Relaxed structures: CoSnCl6

Sheets with different numbers of (0001) layers were taken from layered CoSnCl6, stacked as in the bulk. Each sheet stands free in vacuum, and its atoms and in-plane lattice relaxed.

A sheet of CoSnCl6 (R3), 1 layer, spin-polarized, relaxed in rev-vdW-DF2 (VASP):
8
Lattice="6.2 0 0 -3.1 5.3693 0 0 0 15.7777" pbc="T T F"
Cl -1.058 1.923 6.492
Cl 1.964 3.492 6.492
Cl -0.906 5.324 6.492
Sn 3.1 1.79 7.889
Co 0 3.58 7.889
Cl 1.058 1.923 9.286
Cl -1.964 3.492 9.286
Cl 0.906 5.324 9.286

A sheet of CoSnCl6 (R3), 2 layers, spin-polarized, relaxed in rev-vdW-DF2 (VASP):
16
Lattice="6.1945 0 0 -3.0972 5.3646 0 0 0 21.5574" pbc="T T F"
Cl -1.053 1.921 6.461
Cl 1.96 3.492 6.461
Cl -0.907 5.316 6.461
Sn 3.097 1.788 7.854
Co 0 3.576 7.864
Cl 1.052 1.907 9.251
Cl -1.972 3.5 9.251
Cl 0.92 5.322 9.251
Cl -0.917 1.74 12.307
Cl 2.049 3.7 12.307
Cl -1.132 5.289 12.307
Co 0 0 13.697
Sn 0 3.576 13.701
Cl 0.908 1.742 15.096
Cl -2.043 3.707 15.096
Cl 1.135 5.28 15.096
